Relaxed structures: Nb3Al2C

In Nb3Al2C, one Nb atom in 12 was replaced by Ca, Co or Re. All runs used one cell of 24 atoms, in which the atoms and the lattice relaxed.

Ca substituting for Nb in Nb3Al2C (P4132), 1 in 12, relaxed in r2SCAN:
24
Lattice="7.1786 0.0373 -0.0373 0.0372 7.1441 -0.0247 -0.0372 -0.0247 7.1441" pbc="T T T"
Nb 6.312 5.064 0.25
Al 0.511 0.492 0.436
C 4.515 6.257 0.834
Nb 1.538 3.293 0.862
Al 5.871 2.327 1.21
Nb 3.318 0.926 1.44
Nb 3.939 4.531 2.058
Al 1.302 5.797 2.25
C 2.797 2.728 2.613
Nb 5.674 6.839 2.647
Al 6.663 4.134 3.032
Ca 0.888 1.454 3.237
Nb 4.477 2.114 3.86
Al 3.121 6.608 4.048
Nb 2.122 3.92 4.431
C 6.158 0.867 4.474
Al 4.88 4.848 4.827
Nb 0.275 6.223 5.052
Nb 6.833 2.685 5.665
Al 2.291 1.286 5.88
C 0.888 4.444 6.227
Nb 5.016 0.313 6.277
Al 4.075 3.081 6.594
Nb 2.68 5.648 6.784

Ca substituting for Nb in Nb3Al2C (P4132), 1 in 12, relaxed in PBEsol:
24
Lattice="7.1316 0.0379 -0.0379 0.0378 7.0998 -0.024 -0.0378 -0.024 7.0998" pbc="T T T"
Nb 6.272 5.032 0.25
Al 0.498 0.48 0.431
C 4.486 6.217 0.827
Nb 1.527 3.273 0.86
Al 5.823 2.307 1.215
Nb 3.294 0.917 1.43
Nb 3.914 4.501 2.044
Al 1.304 5.759 2.228
C 2.774 2.711 2.598
Nb 5.639 6.796 2.627
Al 6.629 4.102 3.019
Ca 0.882 1.443 3.215
Nb 4.448 2.102 3.836
Al 3.11 6.581 4.016
C 6.121 0.865 4.445
Nb 2.108 3.895 4.401
Al 4.856 4.828 4.804
Nb 0.275 6.189 5.02
Nb 6.787 2.667 5.629
Al 2.266 1.286 5.835
Nb 4.982 0.311 6.235
C 0.882 4.414 6.185
Al 4.04 3.071 6.562
Nb 2.661 5.617 6.742

Ca substituting for Nb in Nb3Al2C (P4132), 1 in 12, relaxed in r2SCAN+rVV10:
24
Lattice="7.1652 0.0364 -0.0364 0.0363 7.131 -0.0241 -0.0363 -0.0241 7.131" pbc="T T T"
Nb 6.299 5.053 0.252
Al 0.509 0.49 0.435
C 4.505 6.245 0.833
Nb 1.533 3.286 0.861
Al 5.859 2.321 1.211
Nb 3.31 0.924 1.437
Nb 3.932 4.522 2.056
Al 1.301 5.787 2.246
C 2.79 2.722 2.609
Nb 5.665 6.825 2.643
Al 6.653 4.124 3.028
Ca 0.887 1.451 3.23
Nb 4.469 2.111 3.855
Al 3.116 6.598 4.04
Nb 2.118 3.913 4.423
C 6.149 0.866 4.465
Al 4.872 4.841 4.82
Nb 0.276 6.212 5.042
Nb 6.82 2.679 5.656
Al 2.286 1.285 5.868
C 0.887 4.436 6.216
Nb 5.006 0.313 6.265
Al 4.067 3.076 6.584
Nb 2.675 5.639 6.772

Co substituting for Nb in Nb3Al2C (P4132), 1 in 12, relaxed in r2SCAN:
24
Lattice="7.0785 -0.033 0.033 -0.0327 7.0245 0.051 0.0327 0.051 7.0245" pbc="T T T"
Nb 6.171 4.929 0.387
Al 0.502 0.515 0.514
Nb 1.443 3.18 0.935
C 4.399 6.135 0.947
Al 5.785 2.238 1.302
Nb 3.218 0.865 1.511
Nb 3.83 4.364 2.127
Al 1.252 5.787 2.317
Nb 5.614 6.751 2.7
C 2.561 2.51 2.751
Al 6.603 3.976 3.072
Co 0.893 1.451 3.203
Nb 4.432 2.1 3.884
Al 3.047 6.542 4.074
C 6.303 0.967 4.294
Nb 2.075 3.824 4.415
Al 4.827 4.793 4.816
Nb 0.31 6.208 4.983
Nb 6.789 2.63 5.609
Al 2.262 1.287 5.761
Nb 5.034 0.343 6.148
C 0.893 4.457 6.209
Al 4.038 3.031 6.578
Nb 2.661 5.627 6.765

Co substituting for Nb in Nb3Al2C (P4132), 1 in 12, relaxed in PBEsol:
24
Lattice="7.0363 -0.0354 0.0354 -0.0351 6.9835 0.0565 0.0351 0.0565 6.9835" pbc="T T T"
Nb 6.132 4.899 0.392
Al 0.495 0.503 0.502
Nb 1.432 3.158 0.934
C 4.371 6.1 0.949
Al 5.744 2.217 1.303
Nb 3.197 0.857 1.505
Nb 3.804 4.334 2.122
Al 1.247 5.744 2.3
C 2.548 2.498 2.74
Nb 5.581 6.712 2.689
Al 6.568 3.94 3.065
Co 0.888 1.452 3.193
Nb 4.406 2.09 3.866
Al 3.034 6.511 4.05
C 6.265 0.964 4.274
Nb 2.06 3.808 4.396
Al 4.806 4.775 4.801
Nb 0.309 6.177 4.955
Nb 6.753 2.62 5.584
Al 2.245 1.289 5.716
Nb 5.009 0.346 6.111
C 0.888 4.434 6.175
Al 4.007 3.025 6.551
Nb 2.645 5.6 6.732

Co substituting for Nb in Nb3Al2C (P4132), 1 in 12, relaxed in r2SCAN+rVV10:
24
Lattice="7.0658 -0.0332 0.0332 -0.0329 7.0119 0.0517 0.0329 0.0517 7.0119" pbc="T T T"
Nb 6.16 4.919 0.388
Al 0.501 0.513 0.512
Nb 1.44 3.174 0.934
C 4.391 6.125 0.946
Al 5.775 2.233 1.302
Nb 3.212 0.863 1.507
Nb 3.823 4.355 2.125
Al 1.249 5.776 2.313
C 2.555 2.504 2.748
Nb 5.604 6.738 2.696
Al 6.592 3.967 3.068
Co 0.891 1.446 3.194
Nb 4.424 2.097 3.879
Al 3.041 6.532 4.066
C 6.293 0.967 4.286
Nb 2.071 3.819 4.408
Al 4.819 4.787 4.809
Nb 0.31 6.198 4.974
Nb 6.777 2.626 5.6
Al 2.257 1.287 5.749
Nb 5.026 0.344 6.136
C 0.891 4.45 6.199
Al 4.03 3.027 6.568
Nb 2.656 5.619 6.753

Re substituting for Nb in Nb3Al2C (P4132), 1 in 12, relaxed in r2SCAN:
24
Lattice="7.0778 -0.009 0.009 -0.009 7.0518 0.0229 0.009 0.0229 7.0518" pbc="T T T"
Nb 6.191 4.966 0.352
Al 0.5 0.508 0.518
Nb 1.446 3.191 0.899
C 4.417 6.171 0.911
Al 5.805 2.259 1.286
Nb 3.218 0.874 1.482
Nb 3.84 4.392 2.1
Al 1.265 5.81 2.29
C 2.612 2.604 2.685
Nb 5.624 6.766 2.665
Al 6.587 4.012 3.044
Re 0.887 1.438 3.198
Nb 4.426 2.102 3.871
Al 3.038 6.57 4.051
C 6.24 0.916 4.373
Nb 2.084 3.837 4.422
Al 4.817 4.806 4.806
Nb 0.319 6.191 4.974
Nb 6.768 2.653 5.606
Al 2.265 1.276 5.78
Nb 5.012 0.332 6.161
C 0.887 4.44 6.2
Al 4.035 3.037 6.575
Nb 2.652 5.636 6.757

Re substituting for Nb in Nb3Al2C (P4132), 1 in 12, relaxed in PBEsol:
24
Lattice="7.0376 -0.0104 0.0104 -0.0103 7.0127 0.0245 0.0103 0.0245 7.0127" pbc="T T T"
Nb 6.155 4.938 0.353
Al 0.492 0.498 0.507
Nb 1.437 3.173 0.894
C 4.391 6.137 0.908
Al 5.766 2.24 1.286
Nb 3.2 0.867 1.475
Nb 3.817 4.366 2.09
Al 1.262 5.77 2.272
C 2.598 2.592 2.671
Nb 5.592 6.728 2.652
Al 6.555 3.982 3.035
Re 0.882 1.435 3.185
Nb 4.401 2.091 3.851
Al 3.026 6.538 4.024
C 6.204 0.911 4.352
Nb 2.072 3.818 4.4
Al 4.797 4.786 4.788
Nb 0.317 6.157 4.947
Nb 6.73 2.64 5.578
Al 2.247 1.275 5.742
Nb 4.985 0.33 6.126
C 0.882 4.415 6.165
Al 4.006 3.028 6.546
Nb 2.637 5.606 6.723

Re substituting for Nb in Nb3Al2C (P4132), 1 in 12, relaxed in r2SCAN+rVV10:
24
Lattice="7.0655 -0.0091 0.0091 -0.0091 7.0403 0.023 0.0091 0.023 7.0403" pbc="T T T"
Nb 6.18 4.957 0.352
Al 0.498 0.506 0.516
Nb 1.443 3.186 0.899
C 4.409 6.162 0.91
Al 5.794 2.254 1.285
Nb 3.212 0.872 1.479
Nb 3.834 4.385 2.098
Al 1.264 5.799 2.285
C 2.608 2.6 2.68
Nb 5.615 6.754 2.661
Al 6.576 4.004 3.04
Re 0.885 1.435 3.192
Nb 4.418 2.099 3.865
Al 3.033 6.56 4.043
C 6.229 0.914 4.366
Nb 2.08 3.832 4.414
Al 4.809 4.8 4.799
Nb 0.319 6.183 4.966
Nb 6.756 2.648 5.598
Al 2.26 1.275 5.77
Nb 5.002 0.332 6.151
C 0.885 4.432 6.189
Al 4.027 3.034 6.565
Nb 2.648 5.626 6.746
